Relaxed structures: TaAs

Films of TaAs with (100) faces were cut to different thicknesses. Each has the bulk's composition, and bare surfaces. The in-plane lattice was held at the bulk's, and all atoms relaxed.

The (100) surface of TaAs (I41md), 3.5 Å film, relaxed in PBE (GPAW):
8
Lattice="11.7572 0 0 0 3.4646 0 0 0 14.7326" pbc="T T F"
As 7.589 0 4.871
Ta 8.68 1.732 6.519
Ta 6.482 0 7.108
As 10.578 0 7.055
Ta 0.603 1.732 7.625
As 4.699 1.732 7.677
Ta 2.802 0 8.213
As 1.711 1.732 9.861

The (100) surface of TaAs (I41md), 5.2 Å film, relaxed in PBE (GPAW):
12
Lattice="11.7572 0 0 0 3.4646 0 0 0 16.4652" pbc="T T F"
As 4.785 1.732 6.322
Ta 2.749 0 6.455
As 7.693 0 6.528
Ta 0.429 1.732 6.547
Ta 5.724 0 8.233
As 10.897 0 8.233
As 2.222 1.732 8.233
Ta 8.683 1.732 8.233
As 7.693 0 9.937
Ta 0.429 1.732 9.918
Ta 2.749 0 10.01
As 4.785 1.732 10.143

The (100) surface of TaAs (I41md), 6.9 Å film, relaxed in PBE (GPAW):
16
Lattice="11.7572 0 0 0 3.4646 0 0 0 18.1978" pbc="T T F"
As 7.679 0 6.273
As 4.694 1.732 6.349
Ta 0.463 1.732 6.686
Ta 2.763 0 6.773
Ta 8.833 1.732 7.924
Ta 5.792 0 8.061
As 10.889 0 8.161
As 2.031 1.732 8.598
As 7.909 0 9.6
As 5.01 1.732 10.037
Ta 11.671 1.732 10.137
Ta 2.954 0 10.274
Ta 8.642 1.732 11.424
Ta 6.342 0 11.512
As 10.573 0 11.849
As 1.8 1.732 11.925

The (100) surface of TaAs (I41md), 8.7 Å film, relaxed in PBE (GPAW):
20
Lattice="11.7572 0 0 0 3.4646 0 0 0 19.9304" pbc="T T F"
As 7.822 0 6.434
As 4.718 1.732 6.381
Ta 0.418 1.732 6.528
Ta 2.737 0 6.583
Ta 5.87 0 8.098
As 10.799 0 8.094
Ta 8.737 1.732 8.221
As 2 1.732 8.393
Ta 3.075 0 9.965
As 7.776 0 9.965
As 5.023 1.732 9.965
Ta 11.663 1.732 9.965
As 2 1.732 11.537
Ta 8.737 1.732 11.709
Ta 5.87 0 11.832
As 10.799 0 11.836
Ta 2.737 0 13.347
Ta 0.418 1.732 13.402
As 7.822 0 13.497
As 4.718 1.732 13.549
